Tetragonal NiZn3Mn8O16 from first principles

The starting structure is that of CoZn3Fe8O16 (P-4m2), with Co replaced by Ni, and Fe replaced by Mn.

VASP relaxed the atoms and the lattice in PBE+U, with PBE PAW potentials (O, Mn_pv, Ni_pv, Zn), a 520 eV cutoff, Gaussian smearing of 0.05 eV, U = 3.9 eV on Mn d, U = 6.2 eV on Ni d and 4×4×3 k-points along the computed cell's own vectors. r2SCAN was run once at that geometry, with no U, from the same starting spins. The spins are collinear and spin–orbit coupling is left out, so no moment has an orbital part. An atom's moment is the part within a sphere round it, so the atoms' moments needn't add up to the cell's. In a test, such moments on V to Ni lay typically 0.2 to 0.4 μB from measured ordered moments. In a test, a search of spin orders like the one below ended with antiparallel spins for three in four known antiferromagnets, and with parallel ones for seven in eight ferromagnets.

Computing times, on virtual CPUs of a shared Intel Xeon server
Method | k-points | Work | Runs | Total CPU time
PBE+U (VASP) | 4×4×3 | 1 cell of 28 atoms, relaxed | 16 | 15 h
r2SCAN (VASP) | 4×4×3 | 1 cell of 28 atoms, fixed geometry | 1 | 2.1 h
A total includes any relaxation, mostly from another method's geometry, and further runs for band edges, spin states, other properties or references, whose cells and meshes can differ.

A machine-learned potential finds that the relaxed structure, once disturbed, distorts and gains about 28 meV per atom or more. The PBE+U formation energy is against the pure elements, each relaxed by the same method but with no U on Mn or Ni. It includes the fitted corrections of Wang et al. (2021) that the Materials Project uses: −0.687 eV for each O, −1.668 eV for each Mn and −2.541 eV for each Ni. In a test on known compounds, such values lay typically 0.05 eV per atom from measured enthalpies, and over 0.18 in one case of ten. It doesn't show whether the crystal is stable against other compounds.

Property | Method and value
Net spin moment of the 28-atom cell | PBE+U gives 2.00 μB, r2SCAN gives 2.02 μB
Formation energy | PBE+U gives −1.894 eV/atom
Volume | PBE+U gives 11.16 Å³ per atom

In PBE+U the state given has antiparallel spins that don't cancel, and a gap at the computed k-points. Its spins started with sizes of 5 μB on Mn and 1 μB on Ni. The crystal was first relaxed from a start with parallel spins, and two other patterns of signs were then tried at that geometry. The lower lay 151 meV per atom of Mn or Ni below the first state, so it was relaxed in its turn and is the one given. The first had parallel spins, with a net moment of 33.93 μB for this cell. An order that wasn't tried may lie lower. The relaxation kept the symmetry of the atoms and their starting spins. Any distortions of under 0.02 Å were then averaged out.

The crystal is tetragonal (P-4m2). Its 28-atom cell in JSON:
{"lattice_angstrom": [[6.1855, 0.0, 0.0], [0.0, 6.1855, 0.0], [0.0, 0.0, 8.1645]], "species": ["O", "O", "O", "O", "O", "O", "O", "O", "O", "O", "O", "O", "O", "O", "O", "O", "Mn", "Mn", "Mn", "Mn", "Mn", "Mn", "Mn", "Mn", "Ni", "Zn", "Zn", "Zn"], "fractional": [[0.5, 0.2665, 0.6111], [0.0, 0.7665, 0.1103], [0.2665, 0.5, 0.3889], [0.7665, 0.0, 0.8897], [0.7335, 0.5, 0.3889], [0.2335, 0.0, 0.8897], [0.5, 0.7335, 0.6111], [0.0, 0.2335, 0.1103], [0.5, 0.2367, 0.1413], [0.0, 0.7337, 0.6393], [0.7337, 0.0, 0.3607], [0.2367, 0.5, 0.8587], [0.2663, 0.0, 0.3607], [0.7633, 0.5, 0.8587], [0.5, 0.7633, 0.1413], [0.0, 0.2663, 0.6393], [0.5, 0.75, 0.3757], [0.0, 0.2503, 0.8747], [0.2503, 0.0, 0.1253], [0.75, 0.5, 0.6243], [0.7497, 0.0, 0.1253], [0.25, 0.5, 0.6243], [0.5, 0.25, 0.3757], [0.0, 0.7497, 0.8747], [0.5, 0.5, 0.0], [0.0, 0.0, 0.5], [0.5, 0.0, 0.7499], [0.0, 0.5, 0.2501]]}

Spin moments in μB, in the same order of atoms:
PBE+U: −0.05 −0.06 0.05 0.06 0.05 0.06 −0.05 −0.06 −0.03 −0.06 0.06 0.09 0.06 0.09 −0.03 −0.06 3.85 3.86 −3.85 −3.85 −3.85 −3.85 3.85 3.86 1.79 0.00 0.00 0.00
r2SCAN: −0.06 −0.06 0.06 0.06 0.06 0.06 −0.06 −0.06 0.01 −0.06 0.06 0.13 0.06 0.13 0.01 −0.06 3.71 3.72 −3.68 −3.73 −3.68 −3.73 3.71 3.72 1.61 0.00 0.00 0.00